Computed properties of Cs2Te5 (C2/m)

Cs2Te5 was modelled from Rb2Te5 (C2/m) by replacing Rb by Cs.

Structure relaxed by HSE06 in the program VASP. Also run on that structure: SCAN (GPAW). Relaxed separately: r2SCAN (VASP) and the machine-learned potential PET-MAD-S 1.6.

Computing times, on virtual CPUs of a shared Intel Xeon server
Method | k-points | One run
HSE06 (VASP) | 3×3×4 | not given
r2SCAN (VASP) | 5×5×7 | not given
SCAN (GPAW) | 5×5×7 | 11 min on 6 CPUs
MS1 (VASP) | 5×5×7 | not given
HSE12s (VASP) | 3×3×4 | not given
PET-MAD-S 1.6 | n/a | under 1 s on 1 CPU
One run is the wall time to compute the 7-atom cell from scratch, at fixed geometry with those k-points, plus any analysis of its bands, orbitals and charges, which differs between methods. Semilocal runs correct the energies, forces and stresses of HSE06 (VASP) for a coarse k-mesh, and a single run's time leaves them out.

Spin-orbit coupling is left out of the properties listed below, though the crystal holds Te. The HSE06 k-mesh is coarse, which can put its gap about 0.05 eV off.

The crystal is monoclinic (C2/m). Its primitive cell in POSCAR format:
Cs2Te5
1.0
6.1444 -4.8216 0.0835
6.1444 4.8216 0.0835
-2.6922 0 5.1444
Cs Te
2 5
Direct
0.3221 0.3221 0.6404
0.6779 0.6779 0.3596
0 0 0
0.8628 0.3108 0.7544
0.1372 0.6892 0.2456
0.6892 0.1372 0.2456
0.3108 0.8628 0.7544

Band gap (eV): HSE06 gives 1.24, r2SCAN gives 0.78, SCAN gives 0.79
Formation energy (eV/atom): HSE06 gives −0.633, r2SCAN gives −0.686, PET-MAD-S 1.6 gives −0.710
Volume per atom (Å³): HSE06 gives 43.85, r2SCAN gives 43.71, PET-MAD-S 1.6 gives 43.06
Bulk modulus (GPa): PET-MAD-S 1.6 gives 14
Harmonic-mean electron mass (m_e): r2SCAN gives 0.311
Harmonic-mean hole mass (m_e): r2SCAN gives 0.43
Highest TO phonon at Γ (cm⁻¹): PET-MAD-S 1.6 gives 160

In HSE06 the gap is indirect; the valence edge is mainly Te p. PBEsol in the program VASP disagrees on the band gap, giving 0.19 eV.

A sample of this composition has been made, with a cell that fits Cmcm (quoted by Ruth et al., 2013).

At 0 K, PBEsol in the program VASP finds no imaginary vibration at the zone centre.